Hexagonal Na3Tl3Ga2N6 from first principles

Na3Tl3Ga2N6 was modelled from Na3In3Ga2N6 (P-6; itself made from Sr3GaN3 by substitution) by replacing In by Tl.

Method
Structure relaxed by r2SCAN in the program VASP. Also run on that structure: WC (Quantum ESPRESSO). Relaxed separately: the machine-learned potential SevenNet-l3i5.

Computing times, on virtual CPUs of a shared Intel Xeon server
Method | k-points | One run
r2SCAN (VASP) | 6×6×7 | not given
WC (Quantum ESPRESSO) | 6×6×7 | 2.2 min on 8 CPUs
revTPSS (VASP) | 6×6×7 | not given
HSE06 (VASP) | 3×3×4 | not given
SevenNet-l3i5 | n/a | under 1 s on 1 CPU
One run is the wall time to compute the 14-atom cell from scratch, at fixed geometry with those k-points, plus any analysis of its bands, orbitals and charges, which differs between methods.

The density of states is a broadened average over interpolated bands, and can be 20% or more from the value at the Fermi level itself.

Structure
The crystal is hexagonal (P-6). Its primitive cell in fractional coordinates:
a, b, c = 7.336, 7.336, 4.694 Å; α, β, γ = 90°, 90°, 120°
N 0.5338 0.9563 0.5
N 0.9665 0.2379 0
N 0.2714 0.0335 0
N 0.0437 0.5775 0.5
N 0.4225 0.4662 0.5
N 0.7621 0.7286 0
Na 0.5759 0.9762 0
Na 0.4003 0.4241 0
Na 0.0238 0.5997 0
Ga 0 0 0
Ga 0.3333 0.6667 0.5
Tl 0.3427 0.1146 0.5
Tl 0.8854 0.2281 0.5
Tl 0.7719 0.6573 0.5

Properties
Property | Method and value
Formation energy (eV/atom) | r2SCAN gives 0.376, SevenNet-l3i5 gives 0.375
Volume per atom (Å³) | r2SCAN gives 15.63, SevenNet-l3i5 gives 16.20
Bulk modulus (GPa) | SevenNet-l3i5 gives 57
Density of states within 0.4 eV of E_F (states/eV per atom) | r2SCAN gives 0.51, WC gives 0.56

It has no band gap in r2SCAN, and the states at the Fermi level are mainly N p. Local-orbital LDA in the program SIESTA disagrees on the formation energy, giving 0.096 eV/atom.

Stability
At 0 K, SevenNet-l3i5 finds it unstable, with imaginary vibration in a supercell of 28 atoms (down to 115i cm⁻¹). In r2SCAN it is unstable against its elements.